Relaxed structures: Sc3ZnN

One point defect at a time was put into Sc3ZnN: N vacancy; Zn-on-N antisite; Sc vacancy (13-fold site). The perfect cell has 30 atoms. Its lattice was held, and the atoms relaxed.

Sc3ZnN (Imma), relaxed in r2SCAN:
{"group": "Imma", "cell": {"a": 6.21, "b": 8.728, "c": 6.176}, "sites": [["N", "4a", 0, 0, 0], ["Sc", "4e", 0, 0.25, 0.0558], ["Sc", "8g", 0.25, 0.0281, 0.75], ["Zn", "4e", 0, 0.25, 0.5043]]}

A neutral N vacancy in Sc3ZnN (Imma), 30-atom cell, relaxed in r2SCAN:
{"group": "C2/m", "cell": {"a": 20.48, "b": 6.21, "c": 8.728, "beta": 115.23}, "sites": [["N", "2c", 0, 0, 0.5], ["N", "4i", 0.1666, 0.5, 0.6661], ["N", "4i", 0.1669, 0.5, 0.1665], ["Sc", "4i", 0.0209, 0, 0.7652], ["Sc", "4i", 0.1478, 0.5, 0.8968], ["Sc", "4i", 0.1871, 0.5, 0.4374], ["Sc", "8j", 0.0834, 0.2511, 0.5527], ["Sc", "8j", 0.0855, 0.2538, 0.1162], ["Sc", "8j", 0.2494, 0.2497, 0.7792], ["Zn", "4i", 0.0012, 0.5, 0.249], ["Zn", "4i", 0.1645, 0, 0.413], ["Zn", "4i", 0.1682, 0, 0.9199]]}

A neutral N vacancy in Sc3ZnN (Imma), 30-atom cell, relaxed in PBEsol:
{"group": "C2/m", "cell": {"a": 20.304, "b": 6.168, "c": 8.651, "beta": 115.22}, "sites": [["N", "2c", 0, 0, 0.5], ["N", "4i", 0.1666, 0.5, 0.6661], ["N", "4i", 0.1668, 0.5, 0.1665], ["Sc", "4i", 0.0216, 0, 0.7664], ["Sc", "4i", 0.1471, 0.5, 0.8963], ["Sc", "4i", 0.1874, 0.5, 0.4375], ["Sc", "8j", 0.0834, 0.2508, 0.5519], ["Sc", "8j", 0.0852, 0.2536, 0.1168], ["Sc", "8j", 0.2495, 0.2498, 0.7797], ["Zn", "4i", 0.0012, 0.5, 0.2494], ["Zn", "4i", 0.1646, 0, 0.4132], ["Zn", "4i", 0.1685, 0, 0.9199]]}

A neutral Zn-on-N antisite in Sc3ZnN (Imma), 30-atom cell, spin-polarized, relaxed in r2SCAN:
{"group": "C2/m", "cell": {"a": 20.48, "b": 6.21, "c": 8.728, "beta": 115.23}, "sites": [["N", "2c", 0, 0, 0.5], ["N", "4i", 0.1631, 0.5, 0.6581], ["N", "4i", 0.1758, 0.5, 0.1751], ["Sc", "4i", 0.0394, 0, 0.7675], ["Sc", "4i", 0.1467, 0.5, 0.8923], ["Sc", "4i", 0.1946, 0.5, 0.4459], ["Sc", "8j", 0.0809, 0.2557, 0.5306], ["Sc", "8j", 0.0955, 0.2632, 0.1303], ["Sc", "8j", 0.2436, 0.2464, 0.7784], ["Zn", "2a", 0, 0, 0], ["Zn", "4i", 0.0023, 0.5, 0.7647], ["Zn", "4i", 0.1641, 0, 0.4138], ["Zn", "4i", 0.1784, 0, 0.9408]]}

A neutral Zn-on-N antisite in Sc3ZnN (Imma), 30-atom cell, spin-polarized, relaxed in PBEsol:
{"group": "C2/m", "cell": {"a": 20.304, "b": 6.168, "c": 8.651, "beta": 115.22}, "sites": [["N", "2c", 0, 0, 0.5], ["N", "4i", 0.1628, 0.5, 0.6579], ["N", "4i", 0.1761, 0.5, 0.1751], ["Sc", "4i", 0.04, 0, 0.7673], ["Sc", "4i", 0.1467, 0.5, 0.8926], ["Sc", "4i", 0.1945, 0.5, 0.4459], ["Sc", "8j", 0.0807, 0.2557, 0.5297], ["Sc", "8j", 0.096, 0.2631, 0.1321], ["Sc", "8j", 0.2431, 0.2463, 0.7774], ["Zn", "2a", 0, 0, 0], ["Zn", "4i", 0.0022, 0.5, 0.766], ["Zn", "4i", 0.1642, 0, 0.4146], ["Zn", "4i", 0.1788, 0, 0.9426]]}

A neutral Sc vacancy (13-fold site) in Sc3ZnN (Imma), 30-atom cell, relaxed in r2SCAN:
29
Lattice="-6.2104 0 0 0 -8.7283 0 3.1052 4.3642 9.2634" pbc="T T T"
Zn -3.105 -6.546 0.081
Zn -3.105 -2.182 0.094
Sc -4.696 -4.325 1.51
Sc -1.515 -4.325 1.51
Sc -4.696 -0.039 1.51
Sc -1.515 -0.039 1.51
Sc -3.105 -6.546 2.914
Zn 0 -2.182 3.009
Zn 0 -6.546 3.12
N -3.105 -4.37 3.07
N -3.105 0.006 3.07
Sc -3.105 -2.182 3.188
Sc -4.65 -4.536 4.648
Sc -1.56 -4.536 4.648
Sc -4.65 0.172 4.648
Sc -1.56 0.172 4.648
Sc 0 -2.182 5.844
Zn -3.105 -2.182 6.027
Zn -3.105 2.182 6.132
N 0 -4.355 6.2
N 0 -0.009 6.2
Sc 0 2.182 6.548
Sc -1.58 -4.029 7.756
Sc 1.58 -4.029 7.756
Sc -1.58 -0.335 7.756
Sc 1.58 -0.335 7.756
Sc -3.105 2.182 8.972
N -3.105 0.072 9.226
N -3.105 4.292 9.226

A neutral Sc vacancy (13-fold site) in Sc3ZnN (Imma), 30-atom cell, relaxed in PBEsol:
29
Lattice="-6.168 0 0 0 -8.6514 0 3.084 4.3257 9.1843" pbc="T T T"
Zn -3.084 -6.489 0.081
Zn -3.084 -2.163 0.119
Sc -4.666 -4.266 1.504
Sc -1.502 -4.266 1.504
Sc -4.666 -0.059 1.504
Sc -1.502 -0.059 1.504
Sc -3.084 -6.489 2.865
N -3.084 -4.33 3.045
Zn 0 -2.163 2.962
N -3.084 0.004 3.045
Zn 0 -6.489 3.075
Sc -3.084 -2.163 3.192
Sc -4.618 -4.522 4.613
Sc -1.55 -4.522 4.613
Sc -4.618 0.197 4.613
Sc -1.55 0.197 4.613
Sc 0 -2.163 5.748
Zn -3.084 -2.163 5.974
Zn -3.084 2.163 6.079
N 0 -4.319 6.152
N 0 -0.007 6.152
Sc 0 2.163 6.532
Sc -1.567 -3.966 7.689
Sc 1.567 -3.966 7.689
Sc -1.567 -0.36 7.689
Sc 1.567 -0.36 7.689
Sc -3.084 2.163 8.865
N -3.084 0.066 9.144
N -3.084 4.26 9.144
